Computed properties of MgCu3Ga2 (P63/mmc)

The starting structure is a calculated one from the Alexandria database (agm003435432).

Our DFT code relaxed the cell in r2SCAN, with our DFT code's soft PAW datasets, plane waves to 500 eV, Gaussian smearing of 0.1 eV. That geometry also served for the hybrid HISS (our DFT code). A copy was also relaxed with PBEsol (our DFT code) and the machine-learned potential PET-OMat-S.

Computing times, on virtual CPUs of a shared AMD EPYC server
Method | k-points | One run
r2SCAN (our DFT code) | 9×9×3 | 48 s on 1 CPU
r2SCAN (VASP) | 9×9×3 | not given
PBEsol (our DFT code) | 9×9×3 | 26 s on 1 CPU
r2SCAN+rVV10 (our DFT code) | 9×9×3 | 29 s on 1 CPU
HSE06 (our DFT code) | 9×9×3 | 48 s on 8 CPUs
HISS (our DFT code) | 9×9×3 | 52 s on 8 CPUs
PET-OMat-S | n/a | under 1 s on 1 CPU
One run is the wall time to compute the 12-atom cell from scratch, at fixed geometry with those k-points, plus any analysis of its bands, orbitals and charges, which differs between methods.

HISS tends to make a metal's bands too wide and its moments too large, so a GGA is often nearer to measurement. HISS is a doubly range-separated hybrid on PBE, with exact exchange only at middle range. The density of states is a broadened average over interpolated bands, and can be 20% or more from the value at the Fermi level itself.

Property | r2SCAN | PBEsol | PET-OMat-S | HISS
Formation energy (eV/atom) | −0.117 | −0.135 | −0.125 | n/a
Volume per atom (Å³) | 14.14 | 13.98 | 14.56 | n/a
Bulk modulus (GPa) | n/a | 102 | 89 | n/a
Density of states within 0.4 eV of E_F (states/eV per atom) | 0.27 | 0.29 | n/a | 0.22
Highest phonon at Γ (cm⁻¹) | n/a | 260 | 243 | n/a

It has no band gap in r2SCAN. It has none in HSE06 or HISS either.

At 0 K, PBEsol finds no imaginary vibration at the zone centre.

The crystal is hexagonal (P63/mmc). Its primitive cell in extended XYZ format, in Å:
12
Lattice="4.1574 0 0 -2.0787 3.6004 0 0 0 11.3329" pbc="T T T"
Mg 0 0 2.833
Mg 0 0 8.5
Cu 0 0 0
Cu 0 0 5.666
Cu 0 2.4 1.507
Cu 2.079 1.2 9.826
Cu 2.079 1.2 7.173
Cu 0 2.4 4.16
Ga 0 2.4 6.741
Ga 2.079 1.2 4.592
Ga 2.079 1.2 1.074
Ga 0 2.4 10.259